Computed properties of CsNaMg2AsP (Imm2)

This crystal was modelled from CsNaMg2P2 (P4mm) by replacing 50% of the P by As in an ordered pattern.

r2SCAN: meta-GGA DFT (our DFT code), gave the structure
HSE06: hybrid DFT (VASP), at the r2SCAN geometry
PBEsol: plane-wave DFT (our DFT code), relaxed for itself
PET-MAD-S 1.6: machine-learned potential, relaxed for itself

Computing times, on virtual CPUs of a shared AMD EPYC server
Method | k-points | One run
r2SCAN (our DFT code) | 4×4×4 | 96 s on 1 CPU
PBEsol (our DFT code) | 4×4×4 | 41 s on 1 CPU
SCAN+rVV10 (VASP) | 4×4×4 | not given
MS2 (GPAW) | 4×4×4 | not given
HSE06 (VASP) | 2×2×2 | not given
RS-DDH (VASP) | 2×2×2 | not given
PET-MAD-S 1.6 | n/a | under 1 s on 1 CPU
One run is the wall time to compute the 12-atom cell from scratch, at fixed geometry with those k-points, plus any analysis of its bands, orbitals and charges, which differs between methods. One run of RS-DDH (VASP) leaves out the run for its permittivity.

The formation energy's elemental references include orthorhombic P.

Orthorhombic, Imm2 (No. 44), with a = 6.259 Å, b = 6.266 Å, c = 17.289 Å
Na 2b (0, 1/2, 0.3260), 2b (1/2, 0, 0.3241)
Mg 8e (1/4, 0.254, 0.1914)
P 2a (0, 0, 0.7777), 2b (0, 1/2, 0.1140)
As 2a (0, 0, 0.2849), 2b (1/2, 0, 0.1085)
Cs 2a (0, 0, 0.9999), 2a (0, 0, 0.5029)

Property | Method and value
Band gap (eV) | r2SCAN gives 1.39, HSE06 gives 1.59, PBEsol gives 0.95
Formation energy (eV/atom) | r2SCAN gives −0.762, PBEsol gives −0.614, PET-MAD-S 1.6 gives −0.763
Volume per atom (Å³) | r2SCAN gives 28.25, PBEsol gives 27.37, PET-MAD-S 1.6 gives 27.93
Mean static permittivity | r2SCAN gives 11.9
Bulk modulus (GPa) | PBEsol gives 22, PET-MAD-S 1.6 gives 24
Harmonic-mean electron mass (m_e) | r2SCAN gives 0.207, PBEsol gives 0.157
Harmonic-mean hole mass (m_e) | r2SCAN gives 0.69, PBEsol gives 0.62
Mean electronic permittivity | r2SCAN gives 5.91
Shear modulus (GPa) | PBEsol gives 12, PET-MAD-S 1.6 gives 14

In r2SCAN the gap is indirect; the valence edge is mainly As p and P p.

At 0 K, r2SCAN finds no imaginary vibration at the zone centre.